Relaxed structures: SnPb3S4

One point defect at a time was put into SnPb3S4: S vacancy (next to 4 Pb and 2 Sn); S vacancy (next to 5 Pb and 1 Sn). The perfect cell has 32 atoms. Its lattice was held, and the atoms relaxed.

SnPb3S4 (Cmmm), relaxed in optB88-vdW (CP2K):
{"group": "Cmmm", "cell": {"a": 8.538, "b": 12.074, "c": 4.268}, "sites": [["Pb", "2d", 0, 0, 0.5], ["Pb", "4e", 0.25, 0.25, 0], ["S", "4g", 0.2456, 0.5, 0], ["S", "4j", 0, 0.2522, 0.5], ["Sn", "2c", 0, 0.5, 0.5]]}

A neutral S vacancy (next to 4 Pb and 2 Sn) in SnPb3S4 (Cmmm), 32-atom cell, relaxed in PBEsol (VASP):
{"group": "Imm2", "cell": {"a": 11.725, "b": 16.58, "c": 8.294}, "sites": [["Pb", "4c", 0.2442, 0, 0.2454], ["Pb", "4c", 0.25, 0.5, 0.2478], ["Pb", "4d", 0, 0.1135, 0.0138], ["Pb", "4d", 0, 0.3754, 0], ["Pb", "8e", 0.25, 0.2494, 0.7497], ["S", "2a", 0, 0, 0.7518], ["S", "2b", 0, 0.5, 0.244], ["S", "2b", 0, 0.5, 0.7483], ["S", "4d", 0, 0.2453, 0.7311], ["S", "4d", 0, 0.2491, 0.2605], ["S", "8e", 0.2471, 0.3754, 0.5014], ["S", "8e", 0.2473, 0.1253, 0.4995], ["Sn", "4d", 0, 0.1285, 0.4989], ["Sn", "4d", 0, 0.3728, 0.5013]]}

A neutral S vacancy (next to 4 Pb and 2 Sn) in SnPb3S4 (Cmmm), 32-atom cell, relaxed in optB88-vdW (CP2K):
{"group": "Imm2", "cell": {"a": 12.074, "b": 17.072, "c": 8.538}, "sites": [["Pb", "4c", 0.2456, 0, 0.2439], ["Pb", "4c", 0.2499, 0.5, 0.2463], ["Pb", "4d", 0, 0.1117, 0.0143], ["Pb", "4d", 0, 0.3769, 0.9994], ["Pb", "8e", 0.2497, 0.2493, 0.749], ["S", "2a", 0, 0, 0.7598], ["S", "2b", 0, 0.5, 0.2354], ["S", "2b", 0, 0.5, 0.755], ["S", "4d", 0, 0.2478, 0.7252], ["S", "4d", 0, 0.249, 0.2648], ["S", "8e", 0.2478, 0.1256, 0.5004], ["S", "8e", 0.2481, 0.3756, 0.5026], ["Sn", "4d", 0, 0.1309, 0.4982], ["Sn", "4d", 0, 0.3716, 0.501]]}

A neutral S vacancy (next to 5 Pb and 1 Sn) in SnPb3S4 (Cmmm), 32-atom cell, relaxed in PBEsol (VASP):
{"group": "Imm2", "cell": {"a": 8.294, "b": 16.58, "c": 11.725}, "sites": [["Pb", "2a", 0, 0, 0.9993], ["Pb", "2b", 0, 0.5, 0.9875], ["Pb", "4d", 0, 0.249, 0.0002], ["Pb", "8e", 0.2411, 0.3802, 0.7534], ["Pb", "8e", 0.2486, 0.3733, 0.2502], ["S", "2a", 0, 0, 0.2526], ["S", "2a", 0, 0, 0.7463], ["S", "2b", 0, 0.5, 0.2691], ["S", "4d", 0, 0.244, 0.2526], ["S", "4d", 0, 0.2514, 0.7477], ["S", "8e", 0.244, 0.3746, 0.4984], ["S", "8e", 0.2445, 0.1249, 0.4981], ["Sn", "2a", 0, 0, 0.5015], ["Sn", "2b", 0, 0.5, 0.4983], ["Sn", "4d", 0, 0.2498, 0.4984]]}

A neutral S vacancy (next to 5 Pb and 1 Sn) in SnPb3S4 (Cmmm), 32-atom cell, relaxed in optB88-vdW (CP2K):
{"group": "Imm2", "cell": {"a": 8.538, "b": 17.072, "c": 12.074}, "sites": [["Pb", "2a", 0, 0, 0.0011], ["Pb", "2b", 0, 0.5, 0.9837], ["Pb", "4d", 0, 0.2488, 0.0009], ["Pb", "8e", 0.2434, 0.379, 0.7551], ["Pb", "8e", 0.2486, 0.3737, 0.2511], ["S", "2a", 0, 0, 0.2488], ["S", "2a", 0, 0, 0.7443], ["S", "2b", 0, 0.5, 0.273], ["S", "4d", 0, 0.2455, 0.2517], ["S", "4d", 0, 0.2512, 0.7485], ["S", "8e", 0.2458, 0.3745, 0.4971], ["S", "8e", 0.2459, 0.1248, 0.4968], ["Sn", "2a", 0, 0, 0.5041], ["Sn", "2b", 0, 0.5, 0.4974], ["Sn", "4d", 0, 0.2503, 0.4991]]}
